Relaxed structures: Hf3Zr2N5

One point defect at a time was put into Hf3Zr2N5: N vacancy (next to 6 Hf); Hf vacancy (site 1 of 2). The perfect cell has 30 atoms. Its lattice was held, and the atoms relaxed.

A neutral N vacancy (next to 6 Hf) in Hf3Zr2N5 (R-3m), 30-atom cell, relaxed in PBE (VASP):
29
Lattice="4.8365 -2.7923 0 4.8365 2.7923 0 -1.6122 0.9308 13.1646" pbc="T T T"
N 0.009 -0.005 -0.001
Zr 3.225 -1.862 1.324
Zr 1.615 0.937 1.324
Zr 4.833 0.925 1.324
N 1.601 -0.924 2.702
N 4.836 -0.94 2.712
N 3.232 1.866 2.712
Hf -0.001 0.001 3.978
Hf 3.223 0.002 3.971
Hf 6.446 0.001 3.971
N 3.224 -1.861 5.265
N 1.612 0.934 5.264
N 4.834 0.929 5.264
Hf 1.648 -0.951 6.579
Hf 4.834 -0.885 6.58
Hf 3.183 1.84 6.58
N 3.225 0.001 7.889
N 6.448 -0.001 7.889
Hf 3.179 -1.836 9.206
Hf 4.839 0.875 9.204
Hf 1.662 0.957 9.204
N 1.606 -0.927 10.473
N 4.839 -0.936 10.474
N 3.23 1.862 10.474
Zr 0.002 -0.001 11.832
Zr 3.227 -0.001 11.832
Zr 6.451 -0.001 11.832
N 1.608 0.928 13.152
N 4.837 0.936 13.152

A neutral Hf vacancy (site 1 of 2) in Hf3Zr2N5 (R-3m), 30-atom cell, relaxed in PBE (VASP):
29
Lattice="4.8365 -2.7923 0 4.8365 2.7923 0 -1.6122 0.9308 13.1646" pbc="T T T"
N 6.45 -0.001 0.008
Zr 1.614 0.943 1.311
Zr 4.847 0.925 1.294
Zr 8.051 0.923 1.311
N 1.612 -0.929 2.703
N 4.835 -0.931 2.703
N 3.227 1.86 2.704
Hf 3.233 0.006 3.971
Hf 6.438 0.006 3.985
Hf 4.836 2.782 3.971
N 3.225 -1.861 5.302
N 1.612 0.929 5.302
N 4.836 0.931 5.274
Hf 4.839 -0.874 6.618
Hf 3.276 1.832 6.618
Hf 6.401 1.831 6.618
N 3.149 -0.044 7.842
N 6.525 -0.044 7.84
N 0 0.087 7.842
Hf 3.224 -1.862 9.216
Hf 1.612 0.931 9.216
N 4.837 -1.031 10.502
N 1.699 -0.881 10.502
N 3.137 1.912 10.504
Zr 3.275 0.033 11.812
Zr 6.394 0.032 11.809
Zr 4.833 2.732 11.812
N 3.224 -1.86 13.129
N 1.61 0.931 13.129
